Relaxed structures: MgZn2O3

In MgZn2O3, a fraction x of the Mg atoms was replaced by Hg. Every composition used one cell of 12 atoms with 2 of these sites, and the atoms and the lattice relaxed.

MgZn2O3 (Cm), relaxed in AM05 (SIESTA):
{"group": "Cm", "cell": {"a": 16.821, "b": 3.249, "c": 5.593, "beta": 109.35}, "sites": [["Mg", "2a", 0.0006, 0, 0.0012], ["Mg", "2a", 0.3328, 0, 0.0039], ["O", "2a", 0.1248, 0.5, 0.6249], ["O", "2a", 0.1252, 0, 0.125], ["O", "2a", 0.2917, 0.5, 0.1249], ["O", "2a", 0.2921, 0, 0.6275], ["O", "2a", 0.4578, 0, 0.1208], ["O", "2a", 0.4583, 0.5, 0.6243], ["Zn", "2a", 0.1672, 0, 0.5004], ["Zn", "2a", 0.1674, 0.5, 0.0023], ["Zn", "2a", 0.3329, 0.5, 0.4991], ["Zn", "2a", 0.4992, 0, 0.4958]]}

MgHgZn4O6 (Cm), relaxed in AM05 (SIESTA):
{"group": "Cm", "cell": {"a": 17.234, "b": 3.282, "c": 5.739, "beta": 109.0}, "sites": [["Hg", "2a", 0.0052, 0, 0.99], ["Mg", "2a", 0.3301, 0, 0], ["O", "2a", 0.1238, 0.5, 0.6311], ["O", "2a", 0.1409, 0, 0.1491], ["O", "2a", 0.2908, 0.5, 0.1208], ["O", "2a", 0.2914, 0, 0.6285], ["O", "2a", 0.4494, 0, 0.1439], ["O", "2a", 0.4506, 0.5, 0.5849], ["Zn", "2a", 0.0001, 0.5, 0.4986], ["Zn", "2a", 0.169, 0, 0.5136], ["Zn", "2a", 0.1706, 0.5, 0.0021], ["Zn", "2a", 0.3281, 0.5, 0.4874]]}

HgZn2O3 (Cm), relaxed in PBEsol (VASP):
{"group": "Cm", "cell": {"a": 17.4, "b": 3.289, "c": 5.915, "beta": 107.68}, "sites": [["Hg", "2a", 0.008, 0, 0.9657], ["Hg", "2a", 0.3404, 0, 0.9764], ["O", "2a", 0.1231, 0.5, 0.6497], ["O", "2a", 0.1379, 0, 0.1613], ["O", "2a", 0.2828, 0, 0.5896], ["O", "2a", 0.2836, 0.5, 0.1368], ["O", "2a", 0.4468, 0.5, 0.5848], ["O", "2a", 0.4692, 0, 0.1719], ["Zn", "2a", 0.0017, 0.5, 0.5106], ["Zn", "2a", 0.1629, 0, 0.5139], ["Zn", "2a", 0.168, 0.5, 0.012], ["Zn", "2a", 0.3256, 0.5, 0.4772]]}

HgZn2O3 (Cm), relaxed in AM05 (SIESTA):
{"group": "Cm", "cell": {"a": 17.439, "b": 3.304, "c": 5.918, "beta": 107.89}, "sites": [["Hg", "2a", 0.1611, 0.5, 0.0196], ["Hg", "2a", 0.4924, 0.5, 0.0315], ["O", "2a", 0.0312, 0.5, 0.8325], ["O", "2a", 0.0523, 0, 0.4149], ["O", "2a", 0.2161, 0, 0.863], ["O", "2a", 0.2166, 0.5, 0.4093], ["O", "2a", 0.3618, 0.5, 0.8407], ["O", "2a", 0.3768, 0, 0.3516], ["Zn", "2a", 0.1741, 0, 0.5203], ["Zn", "2a", 0.3322, 0, 0.9885], ["Zn", "2a", 0.3369, 0.5, 0.4867], ["Zn", "2a", 0.4985, 0, 0.4915]]}
